Relaxed structures: MoCr3

A uniaxial stress strained MoCr3 along [010]. Positive strain is tensile. Indices refer to the conventional cell of the ordered crystal (Cmmm). On the cubic axes of the simpler crystal in which Cr and Mo aren't told apart, [010] is of the type <110>. The atoms and the rest of the lattice relaxed, so that the only stress is the imposed one.

MoCr3 (Cmmm), relaxed in PBEsol (VASP):
{"group": "Cmmm", "cell": {"a": 2.919, "b": 4.154, "c": 8.116}, "sites": [["Cr", "2d", 0, 0, 0.5], ["Cr", "4l", 0, 0.5, 0.2651], ["Mo", "2a", 0, 0, 0]]}

MoCr3 (Cmmm), +1% uniaxial strain along [010], relaxed in PBEsol (VASP):
{"group": "Cmmm", "cell": {"a": 2.914, "b": 4.195, "c": 8.081}, "sites": [["Cr", "2d", 0, 0, 0.5], ["Cr", "4l", 0, 0.5, 0.2652], ["Mo", "2a", 0, 0, 0]]}

MoCr3 (Cmmm), +2% uniaxial strain along [010], relaxed in PBEsol (VASP):
{"group": "Cmmm", "cell": {"a": 2.91, "b": 4.237, "c": 8.046}, "sites": [["Cr", "2d", 0, 0, 0.5], ["Cr", "4l", 0, 0.5, 0.2651], ["Mo", "2a", 0, 0, 0]]}

MoCr3 (Cmmm), +3% uniaxial strain along [010], relaxed in PBEsol (VASP):
{"group": "Cmmm", "cell": {"a": 2.906, "b": 4.278, "c": 8.011}, "sites": [["Cr", "2d", 0, 0, 0.5], ["Cr", "4l", 0, 0.5, 0.2651], ["Mo", "2a", 0, 0, 0]]}

MoCr3 (Cmmm), +3% uniaxial strain along [010], other dimensions held, relaxed in PBEsol (VASP):
{"group": "Cmmm", "cell": {"a": 2.919, "b": 4.278, "c": 8.116}, "sites": [["Cr", "2d", 0, 0, 0.5], ["Cr", "4l", 0, 0.5, 0.2651], ["Mo", "2a", 0, 0, 0]]}
